Relaxed structures: Pt2GeSi

In Pt2GeSi, every Pt atom was replaced by Ni, Ru, Pd or Ir. Each began in the structure of Pt2GeSi, and the atoms and the lattice relaxed within its symmetry.

Ru2GeSi (P21/m), relaxed in PBE (SIESTA):
{"group": "P2_1/m", "cell": {"a": 5.888, "b": 3.024, "c": 6.491, "beta": 90.58}, "sites": [["Ge", "2e", 0.3086, 0.25, 0.0532], ["Ru", "2e", 0.0074, 0.75, 0.209], ["Ru", "2e", 0.4882, 0.25, 0.6853], ["Si", "2e", 0.1831, 0.75, 0.5527]]}

Pd2GeSi (P21/m), relaxed in PBE (SIESTA):
{"group": "P2_1/m", "cell": {"a": 5.778, "b": 3.467, "c": 6.344, "beta": 90.02}, "sites": [["Ge", "2e", 0.3176, 0.75, 0.9252], ["Pd", "2e", 0.0014, 0.75, 0.2055], ["Pd", "2e", 0.4907, 0.75, 0.3205], ["Si", "2e", 0.1838, 0.25, 0.4308]]}

Ir2GeSi (P21/m), relaxed in PBE (SIESTA):
{"group": "P2_1/m", "cell": {"a": 5.588, "b": 3.468, "c": 6.326, "beta": 90.02}, "sites": [["Ge", "2e", 0.3108, 0.25, 0.0732], ["Ir", "2e", 0.0001, 0.75, 0.2191], ["Ir", "2e", 0.4943, 0.25, 0.6912], ["Si", "2e", 0.183, 0.75, 0.5708]]}

Ni2GeSi (P21/m), held on the lattice of Pt2GeSi, relaxed in PBEsol (GPAW):
{"group": "P2_1/m", "cell": {"a": 5.661, "b": 3.652, "c": 6.032, "beta": 90.3}, "sites": [["Ge", "2e", 0.3002, 0.75, 0.9087], ["Ni", "2e", 0.0121, 0.75, 0.2186], ["Ni", "2e", 0.4967, 0.75, 0.3167], ["Si", "2e", 0.1974, 0.25, 0.4194]]}

Ni2GeSi (P21/m), held on the lattice of Pt2GeSi, relaxed in PBE (SIESTA):
{"group": "P2_1/m", "cell": {"a": 5.765, "b": 3.674, "c": 6.134, "beta": 90.29}, "sites": [["Ge", "2e", 0.299, 0.75, 0.9087], ["Ni", "2e", 0.0133, 0.75, 0.2228], ["Ni", "2e", 0.4939, 0.75, 0.3201], ["Si", "2e", 0.1988, 0.25, 0.4205]]}
